Relaxed structures: ScAl3O6

Biaxial strain was applied to ScAl3O6 in the (0001) plane. Positive strain is tensile. The atoms and the rest of the lattice relaxed, so that the only stress is the imposed one.

ScAl3O6 (P-3m1), -1% biaxial strain in the (0001) plane, relaxed in PBEsol (VASP):
{"group": "P-3m1", "cell": {"a": 3.085, "c": 11.663}, "sites": [["Al", "1a", 0, 0, 0], ["Al", "2d", "1/3", "2/3", 0.7563], ["O", "2c", 0, 0, 0.2441], ["O", "2d", "1/3", "2/3", 0.5925], ["O", "2d", "1/3", "2/3", 0.921], ["Sc", "1b", 0, 0, 0.5]]}

ScAl3O6 (P-3m1), -2% biaxial strain in the (0001) plane, relaxed in PBEsol (VASP):
{"group": "P-3m1", "cell": {"a": 3.054, "c": 11.746}, "sites": [["Al", "1a", 0, 0, 0], ["Al", "2d", "1/3", "2/3", 0.7565], ["O", "2c", 0, 0, 0.2438], ["O", "2d", "1/3", "2/3", 0.5931], ["O", "2d", "1/3", "2/3", 0.9208], ["Sc", "1b", 0, 0, 0.5]]}

ScAl3O6 (P-3m1), -3% biaxial strain in the (0001) plane, relaxed in PBEsol (VASP):
{"group": "P-3m1", "cell": {"a": 3.022, "c": 11.825}, "sites": [["Al", "1a", 0, 0, 0], ["Al", "2d", "1/3", "2/3", 0.7567], ["O", "2c", 0, 0, 0.2436], ["O", "2d", "1/3", "2/3", 0.5938], ["O", "2d", "1/3", "2/3", 0.9205], ["Sc", "1b", 0, 0, 0.5]]}

ScAl3O6 (P-3m1), -3% biaxial strain in the (0001) plane, other dimensions held, relaxed in PBEsol (VASP):
{"group": "P-3m1", "cell": {"a": 3.022, "c": 11.578}, "sites": [["Al", "1a", 0, 0, 0], ["Al", "2d", "1/3", "2/3", 0.7567], ["O", "2c", 0, 0, 0.2437], ["O", "2d", "1/3", "2/3", 0.5936], ["O", "2d", "1/3", "2/3", 0.9208], ["Sc", "1b", 0, 0, 0.5]]}
